Relaxed structures: SiGe

In SiGe, one Ge atom in 16 (site 4 of 4) was replaced by C or As. All runs used one cell of 32 atoms, in which the atoms and the lattice relaxed.

SiGe (P1), relaxed in PBEsol (GPAW):
32
Lattice="5.329 -1.9692 6.6991 6.5113 5.8962 -0.0019 -7.6966 1.9649 6.6972" pbc="T T T"
Ge 4.749 3.932 0.807
Si 0.599 1.964 1.245
Ge 1.149 -0.001 2.516
Ge 1.148 3.93 2.514
Ge 3.567 3.93 2.963
Si 4.159 1.964 4.22
Si 4.158 5.896 4.219
Si -0.034 -0.003 4.61
Si 6.478 1.962 4.61
Si -0.035 3.929 4.609
Ge 0.597 1.963 5.85
Ge 7.109 3.928 5.849
Ge 0.596 5.895 5.848
Si -3.539 3.931 6.249
Si 2.973 5.895 6.249
Si 2.974 1.964 6.25
Si 9.486 3.928 6.25
Ge 3.566 -0.002 7.507
Ge -2.947 1.965 7.506
Ge 3.565 3.93 7.505
Si -0.585 1.962 7.944
Si 5.927 3.926 7.943
Si -0.586 5.893 7.942
Ge -0.035 -0.003 9.214
Ge -0.036 3.928 9.213
Ge 2.384 -0.004 9.663
Ge -4.129 1.963 9.662
Ge 2.383 3.927 9.661
Si 2.975 1.962 10.919
Si 2.974 5.894 10.917
Si -1.218 -0.005 11.308
Ge -0.587 1.961 12.548

C substituting for Ge (site 4 of 4) in SiGe (P1), 1 in 16, relaxed in PBEsol (GPAW):
32
Lattice="5.2595 -1.9392 6.6008 6.4268 5.8082 -0.0016 -7.596 1.9349 6.5986" pbc="T T T"
Ge 4.781 3.92 0.845
Si 0.663 1.628 1.44
C 1.108 -0.002 2.473
Ge 1.122 3.805 2.473
Ge 3.186 -0.005 2.864
Ge 3.514 3.876 2.918
Si 4.014 1.887 4.127
Si 4.206 5.815 4.097
Si 0.146 -0.005 4.199
Si 6.331 1.841 4.552
Si 0.002 3.908 4.601
Ge 6.983 3.885 5.63
Ge 0.608 1.862 5.694
Ge 0.592 5.892 5.838
Si 2.99 5.832 6.109
Si 2.961 1.9 6.199
Si 9.32 3.844 6.158
Si -3.439 3.905 6.186
Ge 3.585 -0.069 7.431
Ge -2.984 1.941 7.435
Ge 3.502 3.886 7.389
Si -0.613 1.953 7.792
Si 5.847 3.852 7.758
Si -0.476 6.109 8.032
Ge -0.044 0.001 9.063
Ge -0.035 3.934 9.083
Ge 2.346 0.001 9.515
Ge 2.36 3.867 9.537
Si 2.863 5.855 10.737
Si 2.97 1.926 10.77
Si -1.231 0.047 11.13
Ge -0.563 1.901 12.491

As substituting for Ge (site 4 of 4) in SiGe (P1), 1 in 16, relaxed in PBEsol (GPAW):
32
Lattice="5.3467 -1.9532 6.6914 6.551 5.8916 -0.0034 -7.7176 1.933 6.6812" pbc="T T T"
Ge 4.769 3.94 0.807
Si 0.584 1.98 1.236
As 1.154 -0.001 2.523
Ge 1.161 3.923 2.532
Ge 3.584 3.921 2.953
Si 4.184 1.976 4.223
Si 4.186 5.884 4.192
Si -0.063 -0.007 4.629
Si 6.494 1.951 4.609
Si -0.037 3.922 4.618
Ge 0.623 1.961 5.839
Ge 7.153 3.912 5.834
Ge 0.626 5.89 5.841
Si 3.006 1.958 6.243
Si -3.533 3.912 6.227
Si 9.53 3.936 6.232
Si 3.014 5.873 6.223
Ge 3.576 -0.009 7.501
Ge -2.935 1.947 7.458
Ge 3.604 3.921 7.486
Si -0.585 1.948 7.92
Si 5.957 3.922 7.92
Si -0.594 5.846 7.915
Ge -0.035 -0.01 9.199
Ge -0.015 3.901 9.211
Ge 2.385 0.002 9.647
Ge -4.071 1.938 9.638
Ge 2.41 3.905 9.632
Si 3.002 1.955 10.901
Si 3.005 5.852 10.9
Si -1.231 -0.01 11.282
Ge -0.57 1.93 12.535
